Relaxed structures: Ti2Se

In Ti2Se, every Se atom was replaced by S or Te. Each began in the structure of Ti2Se, and the atoms and the lattice relaxed within its symmetry.

Ti2Se (P63/mmc), relaxed in optB86b-vdW (VASP):
{"group": "P6_3/mmc", "cell": {"a": 3.258, "c": 11.31}, "sites": [["Se", "2b", 0, 0, 0.25], ["Ti", "4f", "1/3", "2/3", 0.0921]]}

Ti2Se (P63/mmc), relaxed in SCAN (VASP):
{"group": "P6_3/mmc", "cell": {"a": 3.278, "c": 11.265}, "sites": [["Se", "2b", 0, 0, 0.25], ["Ti", "4f", "1/3", "2/3", 0.0928]]}

Ti2Se (P63/mmc), relaxed in HISS+SOC (our DFT code):
{"group": "P6_3/mmc", "cell": {"a": 3.245, "c": 11.178}, "sites": [["Se", "2b", 0, 0, 0.25], ["Ti", "4f", "1/3", "2/3", 0.0928]]}

Ti2S (P63/mmc), relaxed in optB86b-vdW (VASP):
{"group": "P6_3/mmc", "cell": {"a": 3.18, "c": 10.852}, "sites": [["S", "2b", 0, 0, 0.25], ["Ti", "4f", "1/3", "2/3", 0.0982]]}

Ti2S (P63/mmc), relaxed in SCAN (VASP):
{"group": "P6_3/mmc", "cell": {"a": 3.195, "c": 10.853}, "sites": [["S", "2b", 0, 0, 0.25], ["Ti", "4f", "1/3", "2/3", 0.0991]]}

Ti2S (P63/mmc), relaxed in optB88-vdW (SIESTA):
{"group": "P6_3/mmc", "cell": {"a": 3.202, "c": 10.929}, "sites": [["S", "2b", 0, 0, 0.25], ["Ti", "4f", "1/3", "2/3", 0.0976]]}

Ti2Te (P63/mmc), relaxed in optB86b-vdW (VASP):
{"group": "P6_3/mmc", "cell": {"a": 3.386, "c": 12.007}, "sites": [["Te", "2b", 0, 0, 0.25], ["Ti", "4f", "1/3", "2/3", 0.0847]]}

Ti2Te (P63/mmc), relaxed in SCAN (VASP):
{"group": "P6_3/mmc", "cell": {"a": 3.388, "c": 11.929}, "sites": [["Te", "2b", 0, 0, 0.25], ["Ti", "4f", "1/3", "2/3", 0.0861]]}

Ti2Te (P63/mmc), relaxed in HISS+SOC (our DFT code):
{"group": "P6_3/mmc", "cell": {"a": 3.374, "c": 11.865}, "sites": [["Te", "2b", 0, 0, 0.25], ["Ti", "4f", "1/3", "2/3", 0.0859]]}

Ti2Te (P63/mmc), relaxed in optB88-vdW (SIESTA):
{"group": "P6_3/mmc", "cell": {"a": 3.441, "c": 12.05}, "sites": [["Te", "2b", 0, 0, 0.25], ["Ti", "4f", "1/3", "2/3", 0.084]]}

Ti2S (P63/mmc), held on the lattice of Ti2Se, relaxed in optB86b-vdW (VASP):
{"group": "P6_3/mmc", "cell": {"a": 3.258, "c": 11.309}, "sites": [["S", "2b", 0, 0, 0.25], ["Ti", "4f", "1/3", "2/3", 0.099]]}

Ti2S (P63/mmc), held on the lattice of Ti2Se, relaxed in SCAN (VASP):
{"group": "P6_3/mmc", "cell": {"a": 3.279, "c": 11.263}, "sites": [["S", "2b", 0, 0, 0.25], ["Ti", "4f", "1/3", "2/3", 0.1005]]}

Ti2S (P63/mmc), held on the lattice of Ti2Se, relaxed in optB88-vdW (SIESTA):
{"group": "P6_3/mmc", "cell": {"a": 3.293, "c": 11.399}, "sites": [["S", "2b", 0, 0, 0.25], ["Ti", "4f", "1/3", "2/3", 0.0984]]}
